Relaxed structures: Mg2AgAlSe4

In Mg2AgAlSe4, every Ag atom was replaced by Li or Na. Each began in the structure of Mg2AgAlSe4, and the atoms and the lattice relaxed within its symmetry.

Mg2AgAlSe4 (I-42m), relaxed in PBE0 (VASP):
{"group": "I-42m", "cell": {"a": 5.994, "c": 11.348}, "sites": [["Ag", "2a", 0, 0, 0], ["Al", "2b", 0, 0, 0.5], ["Mg", "4d", 0, 0.5, 0.25], ["Se", "8i", 0.2294, 0.2294, 0.6227]]}

Mg2LiAlSe4 (I-42m), relaxed in PBE0 (VASP):
{"group": "I-42m", "cell": {"a": 5.92, "c": 11.294}, "sites": [["Al", "2b", 0, 0, 0.5], ["Li", "2a", 0, 0, 0], ["Mg", "4d", 0, 0.5, 0.25], ["Se", "8i", 0.2368, 0.2368, 0.6186]]}

Mg2LiAlSe4 (I-42m), relaxed in HSE06 (VASP):
{"group": "I-42m", "cell": {"a": 5.92, "c": 11.307}, "sites": [["Al", "2b", 0, 0, 0.5], ["Li", "2a", 0, 0, 0], ["Mg", "4d", 0, 0.5, 0.25], ["Se", "8i", 0.2368, 0.2368, 0.6187]]}

Mg2NaAlSe4 (I-42m), relaxed in PBE0 (VASP):
{"group": "I-42m", "cell": {"a": 6.247, "c": 10.818}, "sites": [["Al", "2b", 0, 0, 0.5], ["Mg", "4d", 0, 0.5, 0.25], ["Na", "2a", 0, 0, 0], ["Se", "8i", 0.2204, 0.2204, 0.6273]]}

Mg2NaAlSe4 (I-42m), held on the lattice of Mg2AgAlSe4, relaxed in PBEsol (VASP):
{"group": "I-42m", "cell": {"a": 5.942, "c": 11.376}, "sites": [["Al", "2b", 0, 0, 0.5], ["Mg", "4d", 0, 0.5, 0.25], ["Na", "2a", 0, 0, 0], ["Se", "8i", 0.225, 0.225, 0.6258]]}

Mg2NaAlSe4 (I-42m), held on the lattice of Mg2AgAlSe4, relaxed in PBE0 (VASP):
{"group": "I-42m", "cell": {"a": 5.996, "c": 11.348}, "sites": [["Al", "2b", 0, 0, 0.5], ["Mg", "4d", 0, 0.5, 0.25], ["Na", "2a", 0, 0, 0], ["Se", "8i", 0.2232, 0.2232, 0.626]]}

Mg2NaAlSe4 (I-42m), held on the lattice of Mg2AgAlSe4, relaxed in HSE06 (VASP):
{"group": "I-42m", "cell": {"a": 5.996, "c": 11.361}, "sites": [["Al", "2b", 0, 0, 0.5], ["Mg", "4d", 0, 0.5, 0.25], ["Na", "2a", 0, 0, 0], ["Se", "8i", 0.2231, 0.2231, 0.626]]}
